Relaxed structures: CdS

In CdS, every S atom was replaced by Se or Te. Each began in the structure of CdS, and the atoms and the lattice relaxed within its symmetry.

CdS (R3m), relaxed in PBEsol:
{"group": "R3m", "cell": {"a": 4.12, "c": 60.481}, "sites": [["Cd", "3a", 0, 0, 0.1111], ["Cd", "3a", 0, 0, 0.2222], ["Cd", "3a", 0, 0, 0.3889], ["Cd", "3a", 0, 0, 0.6111], ["Cd", "3a", 0, 0, 0.8333], ["Cd", "3a", 0, 0, 0], ["S", "3a", 0, 0, 0.0417], ["S", "3a", 0, 0, 0.1528], ["S", "3a", 0, 0, 0.2639], ["S", "3a", 0, 0, 0.4306], ["S", "3a", 0, 0, 0.6528], ["S", "3a", 0, 0, 0.8751]]}

CdSe (R3m), relaxed in PBEsol:
{"group": "R3m", "cell": {"a": 4.302, "c": 63.192}, "sites": [["Cd", "3a", 0, 0, 0.1111], ["Cd", "3a", 0, 0, 0.2222], ["Cd", "3a", 0, 0, 0.3889], ["Cd", "3a", 0, 0, 0.6111], ["Cd", "3a", 0, 0, 0.8334], ["Cd", "3a", 0, 0, 0], ["Se", "3a", 0, 0, 0.0417], ["Se", "3a", 0, 0, 0.1528], ["Se", "3a", 0, 0, 0.2639], ["Se", "3a", 0, 0, 0.4306], ["Se", "3a", 0, 0, 0.6528], ["Se", "3a", 0, 0, 0.8751]]}

CdTe (R3m), relaxed in PBEsol:
{"group": "R3m", "cell": {"a": 4.588, "c": 67.474}, "sites": [["Cd", "3a", 0, 0, 0.1111], ["Cd", "3a", 0, 0, 0.2223], ["Cd", "3a", 0, 0, 0.3889], ["Cd", "3a", 0, 0, 0.6111], ["Cd", "3a", 0, 0, 0.8334], ["Cd", "3a", 0, 0, 0], ["Te", "3a", 0, 0, 0.0416], ["Te", "3a", 0, 0, 0.1528], ["Te", "3a", 0, 0, 0.2639], ["Te", "3a", 0, 0, 0.4306], ["Te", "3a", 0, 0, 0.6528], ["Te", "3a", 0, 0, 0.8751]]}

CdSe (R3m), held on the lattice of CdS, relaxed in PBEsol:
{"group": "R3m", "cell": {"a": 4.12, "c": 60.481}, "sites": [["Cd", "3a", 0, 0, 0], ["Cd", "3a", 0, 0, 0.1666], ["Cd", "3a", 0, 0, 0.3889], ["Cd", "3a", 0, 0, 0.6111], ["Cd", "3a", 0, 0, 0.7777], ["Cd", "3a", 0, 0, 0.8889], ["Se", "3a", 0, 0, 0.1249], ["Se", "3a", 0, 0, 0.3472], ["Se", "3a", 0, 0, 0.5694], ["Se", "3a", 0, 0, 0.7361], ["Se", "3a", 0, 0, 0.8472], ["Se", "3a", 0, 0, 0.9583]]}
